Relaxed structures: HgInI

In HgInI, every I atom was replaced by Cl or Br. Each began in the structure of HgInI, and the atoms and the lattice relaxed within its symmetry.

HgInI (F-43m), relaxed in PBEsol (Quantum ESPRESSO):
{"group": "F-43m", "cell": {"a": 7.656}, "sites": [["Hg", "4a", 0, 0, 0], ["I", "4b", 0, 0, 0.5], ["In", "4c", 0.25, 0.25, 0.25]]}

HgInI (F-43m), relaxed in r2SCAN (VASP):
{"group": "F-43m", "cell": {"a": 7.874}, "sites": [["Hg", "4a", 0, 0, 0], ["I", "4b", 0, 0, 0.5], ["In", "4c", 0.25, 0.25, 0.25]]}

HgInI (F-43m), relaxed in LDA (GPAW):
{"group": "F-43m", "cell": {"a": 7.489}, "sites": [["Hg", "4a", 0, 0, 0], ["I", "4b", 0, 0, 0.5], ["In", "4c", 0.25, 0.25, 0.25]]}

HgInI (F-43m), relaxed in vdW-DF2 (VASP):
{"group": "F-43m", "cell": {"a": 8.297}, "sites": [["Hg", "4a", 0, 0, 0], ["I", "4b", 0, 0, 0.5], ["In", "4c", 0.25, 0.25, 0.25]]}

HgInCl (F-43m), unstable to distortion according to a learned potential, relaxed in PBEsol (Quantum ESPRESSO):
{"group": "F-43m", "cell": {"a": 7.134}, "sites": [["Cl", "4b", 0, 0, 0.5], ["Hg", "4a", 0, 0, 0], ["In", "4c", 0.25, 0.25, 0.25]]}

HgInCl (F-43m), unstable to distortion according to a learned potential, relaxed in r2SCAN (VASP):
{"group": "F-43m", "cell": {"a": 7.282}, "sites": [["Cl", "4b", 0, 0, 0.5], ["Hg", "4a", 0, 0, 0], ["In", "4c", 0.25, 0.25, 0.25]]}

HgInCl (F-43m), unstable to distortion according to a learned potential, relaxed in LDA (GPAW):
{"group": "F-43m", "cell": {"a": 6.975}, "sites": [["Cl", "4b", 0, 0, 0.5], ["Hg", "4a", 0, 0, 0], ["In", "4c", 0.25, 0.25, 0.25]]}

HgInCl (F-43m), unstable to distortion according to a learned potential, relaxed in vdW-DF2 (VASP):
{"group": "F-43m", "cell": {"a": 7.675}, "sites": [["Cl", "4b", 0, 0, 0.5], ["Hg", "4a", 0, 0, 0], ["In", "4c", 0.25, 0.25, 0.25]]}

HgInBr (F-43m), relaxed in PBEsol (Quantum ESPRESSO):
{"group": "F-43m", "cell": {"a": 7.336}, "sites": [["Br", "4b", 0, 0, 0.5], ["Hg", "4a", 0, 0, 0], ["In", "4c", 0.25, 0.25, 0.25]]}

HgInBr (F-43m), relaxed in r2SCAN (VASP):
{"group": "F-43m", "cell": {"a": 7.506}, "sites": [["Br", "4b", 0, 0, 0.5], ["Hg", "4a", 0, 0, 0], ["In", "4c", 0.25, 0.25, 0.25]]}

HgInBr (F-43m), relaxed in LDA (GPAW):
{"group": "F-43m", "cell": {"a": 7.171}, "sites": [["Br", "4b", 0, 0, 0.5], ["Hg", "4a", 0, 0, 0], ["In", "4c", 0.25, 0.25, 0.25]]}

HgInBr (F-43m), relaxed in vdW-DF2 (VASP):
{"group": "F-43m", "cell": {"a": 7.921}, "sites": [["Br", "4b", 0, 0, 0.5], ["Hg", "4a", 0, 0, 0], ["In", "4c", 0.25, 0.25, 0.25]]}

HgInBr (F-43m), held on the lattice of HgInI, relaxed in HSE06 (VASP):
{"group": "F-43m", "cell": {"a": 7.968}, "sites": [["Br", "4b", 0, 0, 0.5], ["Hg", "4a", 0, 0, 0], ["In", "4c", 0.25, 0.25, 0.25]]}

HgInBr (F-43m), held on the lattice of HgInI, relaxed in PBEsol (Quantum ESPRESSO):
{"group": "F-43m", "cell": {"a": 7.656}, "sites": [["Br", "4b", 0, 0, 0.5], ["Hg", "4a", 0, 0, 0], ["In", "4c", 0.25, 0.25, 0.25]]}

HgInBr (F-43m), held on the lattice of HgInI, relaxed in r2SCAN (VASP):
{"group": "F-43m", "cell": {"a": 7.872}, "sites": [["Br", "4b", 0, 0, 0.5], ["Hg", "4a", 0, 0, 0], ["In", "4c", 0.25, 0.25, 0.25]]}

HgInBr (F-43m), held on the lattice of HgInI, relaxed in LDA (GPAW):
{"group": "F-43m", "cell": {"a": 7.489}, "sites": [["Br", "4b", 0, 0, 0.5], ["Hg", "4a", 0, 0, 0], ["In", "4c", 0.25, 0.25, 0.25]]}

HgInBr (F-43m), held on the lattice of HgInI, relaxed in vdW-DF2 (VASP):
{"group": "F-43m", "cell": {"a": 8.297}, "sites": [["Br", "4b", 0, 0, 0.5], ["Hg", "4a", 0, 0, 0], ["In", "4c", 0.25, 0.25, 0.25]]}
